Computed properties of Zr3CoRh2Cu3Si6 (F222)

This crystal was built from ZrRhCuSi2 (I-4m2) by replacing 33.3% of the Rh by Co in an ordered pattern.

Method
The geometry is from r2SCAN (VASP, 500 eV cutoff) under symmetry constraints. Values from the machine-learned potential MACE-MPA-0 follow a separate relaxation.

Computing times, on virtual CPUs of a shared Intel Xeon server
Method | k-points | One run
r2SCAN (VASP) | 7×7×7 | not given
r2SCAN (GPAW) | 7×7×7 | 32 min on 8 CPUs
MACE-MPA-0 | n/a | under 1 s on 1 CPU
One run is the wall time to compute the 15-atom cell from scratch, at fixed geometry with those k-points, plus any analysis of its bands, orbitals and charges, which differs between methods.

The properties listed below are for a state with no moment on Co. The density of states is a broadened average over interpolated bands, and can be 20% or more from the value at the Fermi level itself.

Properties
Formation energy (eV/atom): r2SCAN gives −0.717, MACE-MPA-0 gives −0.709
Volume per atom (Å³): r2SCAN gives 14.42, MACE-MPA-0 gives 14.54
Bulk modulus (GPa): MACE-MPA-0 gives 163
Density of states within 0.4 eV of E_F (states/eV per atom): r2SCAN gives 0.52

It has no band gap in r2SCAN, and the states at the Fermi level are mainly Zr d, Co d and Rh d.

Stability
At 0 K, MACE-MPA-0 finds no imaginary vibration in a supercell of 60 atoms. Its r2SCAN energy of mixing from ZrRhCuSi2 and ZrCoCuSi2 in the I-4m2 structure is +3 meV/atom.

Structure
The crystal is orthorhombic (F222). Its primitive cell in fractional coordinates:
a, b, c = 5.318, 5.751, 8.409 Å; α, β, γ = 81.59°, 108.43°, 117.54°
Si 0.3755 0.7724 0.994
Si 0.7302 0.7724 0.6727
Si 0.0544 0.7754 0.3333
Si 0.9424 0.2276 0.6727
Si 0.2789 0.2246 0.3333
Si 0.6185 0.2276 0.994
Cu 0.4167 0.5 0.8333
Cu 0.7519 0.5 0.5038
Cu 0.0814 0.5 0.1629
Zr 0.9997 0 0.9993
Zr 0.3337 0 0.6674
Zr 0.6667 0 0.3333
Co 0.9167 0.5 0.8333
Rh 0.2507 0.5 0.5015
Rh 0.5826 0.5 0.1652